Relaxed structures: Fe2Co3Ga

In Fe2Co3Ga, every Ga atom was replaced by Al, Zn or Sn. Each began in the structure of Fe2Co3Ga, and the atoms and the lattice relaxed within its symmetry.

Fe2Co3Al (P-3m1), spin-polarized, relaxed in PBEsol (VASP):
{"group": "P-3m1", "cell": {"a": 3.97, "c": 9.74}, "sites": [["Al", "2d", "1/3", "2/3", 0.6668], ["Co", "2c", 0, 0, 0.2466], ["Co", "2d", "1/3", "2/3", 0.4168], ["Co", "2d", "1/3", "2/3", 0.9199], ["Fe", "1a", 0, 0, 0], ["Fe", "1b", 0, 0, 0.5], ["Fe", "2d", "1/3", "2/3", 0.167]]}

Fe2Co3Sn (P-3m1), spin-polarized, relaxed in PBEsol (VASP):
{"group": "P-3m1", "cell": {"a": 4.086, "c": 10.157}, "sites": [["Co", "2c", 0, 0, 0.2345], ["Co", "2d", "1/3", "2/3", 0.4192], ["Co", "2d", "1/3", "2/3", 0.9264], ["Fe", "1a", 0, 0, 0], ["Fe", "1b", 0, 0, 0.5], ["Fe", "2d", "1/3", "2/3", 0.1579], ["Sn", "2d", "1/3", "2/3", 0.672]]}

Fe2Co3Sn (P-3m1), held on the lattice of Fe2Co3Ga, spin-polarized, relaxed in PBEsol (VASP):
{"group": "P-3m1", "cell": {"a": 3.973, "c": 9.754}, "sites": [["Co", "2c", 0, 0, 0.2373], ["Co", "2d", "1/3", "2/3", 0.418], ["Co", "2d", "1/3", "2/3", 0.9262], ["Fe", "1a", 0, 0, 0], ["Fe", "1b", 0, 0, 0.5], ["Fe", "2d", "1/3", "2/3", 0.1594], ["Sn", "2d", "1/3", "2/3", 0.6716]]}
